Relaxed structures: MoCrB8

In MoCrB8, a fraction x of the Cr atoms was replaced by W. Every composition used one cell of 20 atoms with 2 of these sites, and the atoms and the lattice relaxed.

MoCrB8 (P-1), relaxed in PBEsol (VASP):
{"group": "P-1", "cell": {"a": 2.891, "b": 3.985, "c": 7.402, "alpha": 82.1, "beta": 90.0, "gamma": 68.74}, "sites": [["B", "2i", 0.074, 0.8521, 0.7228], ["B", "2i", 0.2311, 0.5382, 0.5702], ["B", "2i", 0.2671, 0.4655, 0.9158], ["B", "2i", 0.4248, 0.15, 0.7595], ["Cr", "1f", 0.5, 0, 0.5], ["Mo", "1a", 0, 0, 0]]}

MoWB8 (P-1), relaxed in PBEsol (VASP):
{"group": "P-1", "cell": {"a": 2.95, "b": 4.078, "c": 7.604, "alpha": 81.92, "beta": 89.99, "gamma": 68.8}, "sites": [["B", "2i", 0.0781, 0.8444, 0.7328], ["B", "2i", 0.2324, 0.5353, 0.578], ["B", "2i", 0.2674, 0.465, 0.9216], ["B", "2i", 0.4218, 0.1558, 0.768], ["Mo", "1a", 0, 0, 0], ["W", "1f", 0.5, 0, 0.5]]}
